Relaxed structures: Mo3Al

The amount of In in Mo3Al was varied, by putting it in place of one Al atom in cells of 64, 32 and 16 atoms. In each cell the atoms and the lattice relaxed.

Mo3Al (Pm-3n), relaxed in r2SCAN+rVV10:
{"group": "Pm-3n", "cell": {"a": 4.936}, "sites": [["Al", "2a", 0, 0, 0], ["Mo", "6c", 0, 0.5, 0.25]]}

In substituting for Al in Mo3Al (Pm-3n), 6.25% In, relaxed in r2SCAN:
{"group": "Pm-3", "cell": {"a": 9.912}, "sites": [["Al", "1b", 0.5, 0.5, 0.5], ["Al", "3c", 0, 0.5, 0.5], ["Al", "3d", 0, 0, 0.5], ["Al", "8i", 0.2501, 0.2501, 0.2501], ["In", "1a", 0, 0, 0], ["Mo", "12j", 0, 0.2506, 0.3755], ["Mo", "12j", 0, 0.2549, 0.1266], ["Mo", "12k", 0.1253, 0.5, 0.2503], ["Mo", "12k", 0.2501, 0.3752, 0.5]]}

In substituting for Al in Mo3Al (Pm-3n), 6.25% In, relaxed in PBEsol:
{"group": "Pm-3", "cell": {"a": 9.859}, "sites": [["Al", "1b", 0.5, 0.5, 0.5], ["Al", "3c", 0, 0.5, 0.5], ["Al", "3d", 0, 0, 0.5], ["Al", "8i", 0.2501, 0.2501, 0.2501], ["In", "1a", 0, 0, 0], ["Mo", "12j", 0, 0.2506, 0.3755], ["Mo", "12j", 0, 0.2548, 0.1265], ["Mo", "12k", 0.1252, 0.5, 0.2503], ["Mo", "12k", 0.2501, 0.3752, 0.5]]}

In substituting for Al in Mo3Al (Pm-3n), 6.25% In, relaxed in r2SCAN+rVV10:
{"group": "Pm-3", "cell": {"a": 9.89}, "sites": [["Al", "1b", 0.5, 0.5, 0.5], ["Al", "3c", 0, 0.5, 0.5], ["Al", "3d", 0, 0, 0.5], ["Al", "8i", 0.2501, 0.2501, 0.2501], ["In", "1a", 0, 0, 0], ["Mo", "12j", 0, 0.2506, 0.3755], ["Mo", "12j", 0, 0.2547, 0.1265], ["Mo", "12k", 0.1252, 0.5, 0.2503], ["Mo", "12k", 0.2501, 0.3752, 0.5]]}

In substituting for Al in Mo3Al (Pm-3n), 12.5% In, relaxed in r2SCAN:
{"group": "Im-3", "cell": {"a": 9.93}, "sites": [["Al", "6b", 0, 0, 0.5], ["Al", "8c", 0.25, 0.25, 0.25], ["In", "2a", 0, 0, 0], ["Mo", "24g", 0, 0.2504, 0.3752], ["Mo", "24g", 0, 0.2548, 0.1264]]}

In substituting for Al in Mo3Al (Pm-3n), 12.5% In, relaxed in PBEsol:
{"group": "Im-3", "cell": {"a": 9.876}, "sites": [["Al", "6b", 0, 0, 0.5], ["Al", "8c", 0.25, 0.25, 0.25], ["In", "2a", 0, 0, 0], ["Mo", "24g", 0, 0.2503, 0.3752], ["Mo", "24g", 0, 0.2547, 0.1263]]}

In substituting for Al in Mo3Al (Pm-3n), 12.5% In, relaxed in r2SCAN+rVV10:
{"group": "Im-3", "cell": {"a": 9.908}, "sites": [["Al", "6b", 0, 0, 0.5], ["Al", "8c", 0.25, 0.25, 0.25], ["In", "2a", 0, 0, 0], ["Mo", "24g", 0, 0.2504, 0.3753], ["Mo", "24g", 0, 0.2546, 0.1263]]}

In substituting for Al in Mo3Al (Pm-3n), 25% In, relaxed in r2SCAN:
{"group": "Fm-3", "cell": {"a": 9.967}, "sites": [["Al", "4b", 0, 0, 0.5], ["Al", "8c", 0.25, 0.25, 0.25], ["In", "4a", 0, 0, 0], ["Mo", "48h", 0, 0.1261, 0.254]]}

In substituting for Al in Mo3Al (Pm-3n), 25% In, relaxed in PBEsol:
{"group": "Fm-3", "cell": {"a": 9.913}, "sites": [["Al", "4b", 0, 0, 0.5], ["Al", "8c", 0.25, 0.25, 0.25], ["In", "4a", 0, 0, 0], ["Mo", "48h", 0, 0.126, 0.2539]]}

In substituting for Al in Mo3Al (Pm-3n), 25% In, relaxed in r2SCAN+rVV10:
{"group": "Fm-3", "cell": {"a": 9.945}, "sites": [["Al", "4b", 0, 0, 0.5], ["Al", "8c", 0.25, 0.25, 0.25], ["In", "4a", 0, 0, 0], ["Mo", "48h", 0, 0.1261, 0.2539]]}

In substituting for Al in Mo3Al (Pm-3n), 25% In, relaxed in HSE06:
{"group": "Fm-3", "cell": {"a": 9.915}, "sites": [["Al", "4b", 0, 0, 0.5], ["Al", "8c", 0.25, 0.25, 0.25], ["In", "4a", 0, 0, 0], ["Mo", "48h", 0, 0.1261, 0.254]]}
